Relaxed structures: Li2HCl

Films of Li2HCl with (11-20) faces were cut to different thicknesses. Each has the bulk's composition, and bare surfaces. Indices refer to the conventional cell of the ordered crystal (R-3m). On the cubic axes of the simpler crystal in which H and Cl aren't told apart, (11-20) is of the type {110}. The in-plane lattice was held at the bulk's, and all atoms relaxed.

The (11-20) surface of Li2HCl (R-3m), 5.0 Å film, relaxed in PBEsol:
12
Lattice="5.6491 0 0 -1.9605 5.4205 0 0 0 16.3279" pbc="T T F"
Cl 2.825 0 6.304
Li 0.575 1.421 6.72
Li 3.114 4 6.72
H -0.98 2.71 6.845
H 0 0 8.164
Li 3.822 1.373 8.164
Cl 1.844 2.71 8.164
Li -0.134 4.047 8.164
H -0.98 2.71 9.483
Li 0.575 1.421 9.608
Li 3.114 4 9.608
Cl 2.825 0 10.024

The (11-20) surface of Li2HCl (R-3m), 8.3 Å film, relaxed in PBEsol:
20
Lattice="5.6491 0 0 -1.9605 5.4205 0 0 0 19.6559" pbc="T T F"
Cl 2.825 0 6.243
Li 0.654 1.351 6.774
Li 3.034 4.069 6.774
H -0.98 2.71 6.919
Li 3.84 1.385 8.038
Li -0.151 4.036 8.038
H 0 0 8.086
Cl 1.844 2.71 8.16
Cl 2.825 0 9.828
Li 0.656 1.374 9.828
H -0.98 2.71 9.828
Li 3.032 4.046 9.828
Cl 1.844 2.71 11.496
H 0 0 11.569
Li 3.84 1.385 11.618
Li -0.151 4.036 11.618
H -0.98 2.71 12.737
Li 0.654 1.351 12.882
Li 3.034 4.069 12.882
Cl 2.825 0 13.413

The (11-20) surface of Li2HCl (R-3m), 11.6 Å film, relaxed in PBEsol:
28
Lattice="5.6491 0 0 -1.9605 5.4205 0 0 0 22.9838" pbc="T T F"
Cl 2.825 0 6.17
Li 0.637 1.367 6.771
Li 3.052 4.053 6.771
H -0.98 2.71 6.94
H 0 0 8.013
Li 3.805 1.326 7.951
Li -0.116 4.094 7.951
Cl 1.844 2.71 8.152
Cl 2.825 0 9.766
Li 0.698 1.346 9.907
Li 2.991 4.075 9.907
H -0.98 2.71 10.031
H 0 0 11.492
Li 3.913 1.47 11.492
Cl 1.844 2.71 11.492
Li -0.224 3.95 11.492
H -0.98 2.71 12.953
Li 0.698 1.346 13.077
Li 2.991 4.075 13.077
Cl 2.825 0 13.218
Cl 1.844 2.71 14.831
H 0 0 14.971
Li 3.805 1.326 15.033
Li -0.116 4.094 15.033
H -0.98 2.71 16.043
Li 0.637 1.367 16.213
Li 3.052 4.053 16.213
Cl 2.825 0 16.814

The (11-20) surface of Li2HCl (R-3m), 15.0 Å film, relaxed in PBEsol:
36
Lattice="5.6491 0 0 -1.9605 5.4205 0 0 0 26.3117" pbc="T T F"
Cl 2.825 0 6.132
Li 0.633 1.372 6.762
Li 3.056 4.048 6.762
H -0.98 2.71 6.938
Li 3.795 1.307 7.908
Li -0.106 4.114 7.908
H 0 0 7.973
Cl 1.844 2.71 8.148
Cl 2.825 0 9.735
Li 0.698 1.353 9.937
Li 2.99 4.068 9.937
H -0.98 2.71 10.106
H 0 0 11.464
Li 3.907 1.446 11.476
Cl 1.844 2.71 11.506
Li -0.218 3.974 11.476
Cl 2.825 0 13.156
Li 0.747 1.301 13.156
H -0.98 2.71 13.156
Li 2.942 4.119 13.156
H 0 0 14.847
Li 3.907 1.446 14.836
Cl 1.844 2.71 14.806
Li -0.218 3.974 14.836
H -0.98 2.71 16.205
Li 0.698 1.353 16.375
Li 2.99 4.068 16.375
Cl 2.825 0 16.577
Cl 1.844 2.71 18.163
H 0 0 18.339
Li 3.795 1.307 18.404
Li -0.106 4.114 18.404
H -0.98 2.71 19.373
Li 0.633 1.372 19.549
Li 3.056 4.048 19.549
Cl 2.825 0 20.18
